ZrTiNbN3 (I4mm)

The starting structure is that of TiN (Fm-3m), with 1/3 of the Ti replaced by Nb and 1/3 of the Ti replaced by Zr in one ordered arrangement.

How was it computed?
Structure relaxed by PBE in the program Quantum ESPRESSO. Relaxed separately: the machine-learned potential PET-OMat-S.

Computing times, on virtual CPUs of a shared server
Method | k-points | One run
PBE (Quantum ESPRESSO) | 11×11×11 | 1.8 min on 2 CPUs
r2SCAN+rVV10 (VASP) | 11×11×11 | not given
PET-OMat-S | n/a | under 1 s on 1 CPU
One run is the wall time to compute the 6-atom cell from scratch, at fixed geometry with those k-points, plus any analysis of its bands, orbitals and charges, which differs between methods.

The density of states is a broadened average over interpolated bands, and can be 20% or more from the value at the Fermi level itself. The k-mesh alone can make changes of about 3% in the density of states, so its trend here is hardly resolved.

What does the calculation predict?
Formation energy (eV/atom): PBE gives −1.471, PET-OMat-S gives −1.485
Volume per atom (Å³): PBE gives 10.93, PET-OMat-S gives 11.06
Bulk modulus (GPa): PET-OMat-S gives 247
Density of states at E_F (states/eV per atom): PBE gives 0.44

It has no band gap in PBE, and the states at the Fermi level are mainly Ti d and Nb d.

What is known of its stability?
At 0 K, PET-OMat-S finds it unstable, with imaginary vibration in a supercell of 24 atoms (down to 93i cm⁻¹).

Where are the atoms?
The crystal is tetragonal (I4mm). Its primitive cell in JSON:
{"lattice_angstrom": [[-3.1369, 0.0, 0.0], [0.0, -3.1369, 0.0], [-1.5684, 1.5684, 6.6672]], "species": ["N", "N", "N", "Ti", "Zr", "Nb"], "fractional": [[0.8308, 0.1692, 0.3384], [0.166, 0.834, 0.668], [0.5028, 0.4972, 0.9943], [0.6731, 0.3269, 0.6537], [0.0011, 0.9989, 0.9977], [0.3261, 0.6739, 0.3477]]}